Relaxed structures: In3GaAl2N6

A uniaxial stress strained In3GaAl2N6 along [11-20]. Positive strain is tensile. Indices refer to the conventional cell of the ordered crystal (P3m1). The atoms and the rest of the lattice relaxed, so that the only stress is the imposed one.

In3GaAl2N6 (P3m1), -0.8% uniaxial strain along [11-20], relaxed in PBE (VASP):
{"group": "Cm", "cell": {"a": 5.839, "b": 3.336, "c": 16.545, "beta": 90.0}, "sites": [["Al", "2a", 0.1668, 0.5, 0.4899], ["Al", "2a", 0.3333, 0, 0.3426], ["Ga", "2a", 0.3333, 0, 0.0072], ["In", "2a", 0.166, 0.5, 0.1763], ["In", "2a", 0.1661, 0.5, 0.8376], ["In", "2a", 0.334, 0, 0.6548], ["N", "2a", 0.1656, 0.5, 0.6034], ["N", "2a", 0.1658, 0.5, 0.9707], ["N", "2a", 0.166, 0.5, 0.3099], ["N", "2a", 0.3341, 0, 0.4568], ["N", "2a", 0.3345, 0, 0.125], ["N", "2a", 0.3345, 0, 0.7858]]}

In3GaAl2N6 (P3m1), +0.8% uniaxial strain along [11-20], relaxed in PBE (VASP):
{"group": "Cm", "cell": {"a": 5.808, "b": 3.39, "c": 16.492, "beta": 90.0}, "sites": [["Al", "2a", 0.1666, 0.5, 0.3425], ["Al", "2a", 0.3335, 0, 0.4897], ["Ga", "2a", 0.1666, 0.5, 0.0071], ["In", "2a", 0.1674, 0.5, 0.6544], ["In", "2a", 0.3326, 0, 0.1759], ["In", "2a", 0.3328, 0, 0.8372], ["N", "2a", 0.1675, 0.5, 0.457], ["N", "2a", 0.1678, 0.5, 0.1254], ["N", "2a", 0.1679, 0.5, 0.7861], ["N", "2a", 0.3322, 0, 0.6037], ["N", "2a", 0.3325, 0, 0.9709], ["N", "2a", 0.3326, 0, 0.3102]]}

In3GaAl2N6 (P3m1), +1.6% uniaxial strain along [11-20], relaxed in PBE (VASP):
{"group": "Cm", "cell": {"a": 5.793, "b": 3.416, "c": 16.464, "beta": 90.0}, "sites": [["Al", "2a", 0.1665, 0.5, 0.3424], ["Al", "2a", 0.3336, 0, 0.4897], ["Ga", "2a", 0.1665, 0.5, 0.007], ["In", "2a", 0.1681, 0.5, 0.6542], ["In", "2a", 0.332, 0, 0.1757], ["In", "2a", 0.3322, 0, 0.837], ["N", "2a", 0.1682, 0.5, 0.4571], ["N", "2a", 0.169, 0.5, 0.1255], ["N", "2a", 0.1692, 0.5, 0.7862], ["N", "2a", 0.331, 0, 0.6039], ["N", "2a", 0.3316, 0, 0.971], ["N", "2a", 0.332, 0, 0.3103]]}

In3GaAl2N6 (P3m1), +1.6% uniaxial strain along [11-20], other dimensions held, relaxed in PBE (VASP):
{"group": "Cm", "cell": {"a": 5.824, "b": 3.416, "c": 16.519, "beta": 90.0}, "sites": [["Al", "2a", 0.1665, 0.5, 0.6575], ["Al", "2a", 0.3336, 0, 0.5102], ["Ga", "2a", 0.1665, 0.5, 0.9929], ["In", "2a", 0.1677, 0.5, 0.3458], ["In", "2a", 0.3323, 0, 0.8243], ["In", "2a", 0.3326, 0, 0.1631], ["N", "2a", 0.1678, 0.5, 0.5429], ["N", "2a", 0.1684, 0.5, 0.8745], ["N", "2a", 0.1686, 0.5, 0.2138], ["N", "2a", 0.3316, 0, 0.3961], ["N", "2a", 0.3321, 0, 0.0291], ["N", "2a", 0.3323, 0, 0.6898]]}
